Crystal record: Ti2NbNi (P4/mmm)

The starting structure is a calculated one from the Alexandria database (agm001115641).

Structure relaxed by PBEsol in our DFT code. Relaxed separately: the hybrid HSE06 (our DFT code).

Computing times, on virtual CPUs of a shared AMD EPYC server
Method | k-points | One run
PBEsol (our DFT code) | 12×12×6 | 25 s on 1 CPU
r2SCAN (our DFT code) | 12×12×6 | 39 s on 1 CPU
mBEEF (VASP) | 12×12×6 | not given
HISS (our DFT code) | 10×10×5 | 69 s on 2 CPUs
HSE06 (our DFT code) | 10×10×5 | 60 s on 2 CPUs
One run is the wall time to compute the 4-atom cell from scratch, at fixed geometry with those k-points, plus any analysis of its bands, orbitals and charges, which differs between methods.

PBEsol: This metal's shear constants change too much with the k-mesh or smearing to give. The properties listed below are for a state with no moment on Ni. The plasma energy is the unscreened one, from the bands' slopes on the Fermi surface, which was sampled on a fine grid of its own, and not on the k-mesh. It is not the plasmon's energy, which is shifted by transitions between bands. Among metals that have been measured, Drude fits to optical data mostly come within 10% of such values for simple and noble metals. They are up to about 40% lower for transition metals and their compounds, and lower still for strongly correlated ones. The mean over directions is a root mean square. The resistivity is only the part that phonons cause in a perfect, ordered crystal, by the Boltzmann equation with harmonic phonons and no thermal expansion. In tests, half of 74 compounds measured 1.1 to 2 times r2SCAN's value, or 1.2 to 2.1 times PBEsol's, in part from their defects. A quarter measured more, carbides often several times as much, and a few about a third less than was computed. With a mean free path under about 3 nm a real metal's resistivity begins to saturate. That is left out, and may be why PBEsol puts titanium's and vanadium's about 25% high. The mean over directions is the inverse of the mean conductivity, and is near a polycrystal's value. HSE06 tends to make a metal's bands too wide and its moments too large, so a GGA is often nearer to measurement.

The crystal is tetragonal (P4/mmm). Its primitive cell in extended XYZ format, in Å:
4
Lattice="3.0922 0 0 0 3.0922 0 0 0 6.2365" pbc="T T T"
Ti 0 0 1.659
Ti 0 0 4.578
Ni 1.546 1.546 3.118
Nb 1.546 1.546 0

At 0 K, PBEsol finds no imaginary vibration in a supercell of 128 atoms.

Method | Formation energy (eV/atom) | Volume per atom (Å³) | Resistivity from phonons at 300 K (mean over directions), in μΩ cm | Drude plasma energy (mean over directions), in eV
PBEsol | −0.189 | 14.91 | 30.2 | 5.12
HSE06 | −0.119 | 15.38 | n/a | n/a

It has no band gap in PBEsol, and the states at the Fermi level are mainly Ti d and Nb d. It has none in HISS or HSE06 either. The machine-learned potential SevenNet-l3i5 has no result, as it relaxes the parent to another structure.